Relaxed structures: BeCdHg6Se8

One point defect at a time was put into BeCdHg6Se8: Hg vacancy (site 3 of 3); Hg interstitial; H interstitial. The perfect cell has 32 atoms. Its lattice was held, and the atoms relaxed.

A neutral Hg vacancy (site 3 of 3) in BeCdHg6Se8 (P-42m), 32-atom cell, relaxed in PBEsol:
{"group": "I-4m2", "cell": {"a": 8.46, "c": 24.06}, "sites": [["Be", "4e", 0, 0, 0.2528], ["Cd", "2a", 0, 0, 0], ["Cd", "2b", 0, 0, 0.5], ["Hg", "2c", 0, 0.5, 0.25], ["Hg", "4f", 0, 0.5, 0.0006], ["Hg", "16j", 0.2347, 0.25, 0.6358], ["Se", "8i", 0, 0.2207, 0.1966], ["Se", "8i", 0, 0.2359, 0.7057], ["Se", "8i", 0, 0.2492, 0.4329], ["Se", "8i", 0, 0.2511, 0.9333]]}

A neutral Hg interstitial in BeCdHg6Se8 (P-42m), 32-atom cell, relaxed in PBEsol:
33
Lattice="5.9821 5.9821 0 -5.9821 5.9821 0 0 5.9821 12.0298" pbc="T T T"
Cd -0.016 11.974 0.44
Se 1.489 4.481 1.5
Se -1.521 7.501 1.502
Se 4.366 7.596 1.676
Se 1.583 10.368 1.675
Hg -2.934 6.017 3.141
Hg 2.899 5.966 3.143
Hg 0.007 3.075 3.156
Hg -0.039 8.908 3.158
Se -4.641 7.344 4.647
Se -1.374 10.619 4.647
Se -1.318 4.694 4.759
Se 1.286 7.289 4.76
Be -0.016 11.973 5.797
Hg 2.975 8.983 5.93
Be -0.016 5.99 6.03
Hg -3.008 8.981 6.005
Se 1.213 10.736 7.122
Se -1.246 13.21 7.122
Se -1.338 7.314 7.279
Se -4.677 10.649 7.279
Hg -0.016 8.977 8.847
Hg -3 11.971 8.829
Hg 2.967 11.974 8.832
Hg -0.015 14.972 8.85
Hg 2.975 8.982 8.853
Se -1.492 10.496 10.417
Se 1.459 13.451 10.416
Se 1.32 7.314 10.625
Se 4.629 10.652 10.625
Hg -3.007 8.982 11.922
Hg 2.975 8.982 11.905
Cd -0.016 11.974 12.025

A neutral H interstitial in BeCdHg6Se8 (P-42m), 32-atom cell, relaxed in PBEsol:
33
Lattice="5.9821 5.9821 0 -5.9821 5.9821 0 0 5.9821 12.0298" pbc="T T T"
Hg 2.921 8.907 0.029
Se 1.433 4.423 1.562
Se -1.563 7.414 1.561
Se 4.462 7.435 1.567
Se 1.454 10.447 1.569
Hg 3.066 5.826 3.077
Hg -0.155 9.046 3.072
Hg -0.035 2.936 3.176
Hg -3.041 5.943 3.184
Se 1.087 7.069 4.544
Se -1.381 4.595 4.721
Se -4.722 7.24 4.741
Se -1.403 10.558 4.806
H 1.918 7.902 5.505
Be -0.117 5.863 5.994
Be -0.049 11.917 5.966
Hg -3.093 8.873 6.085
Hg 3.212 9.202 6.575
Se -1.378 7.221 7.276
Se -4.741 10.588 7.279
Se 1.155 10.67 7.362
Se -1.301 13.122 7.356
Hg -0.094 8.891 8.888
Hg -3.07 11.869 8.894
Hg 2.94 11.938 8.905
Hg -0.028 14.9 8.899
Se 1.431 7.415 10.444
Se -1.572 10.389 10.484
Se 4.421 10.4 10.458
Se 1.437 13.403 10.491
Hg 2.917 8.902 12.02
Cd -0.07 11.895 12.025
Cd 5.922 11.904 12.008
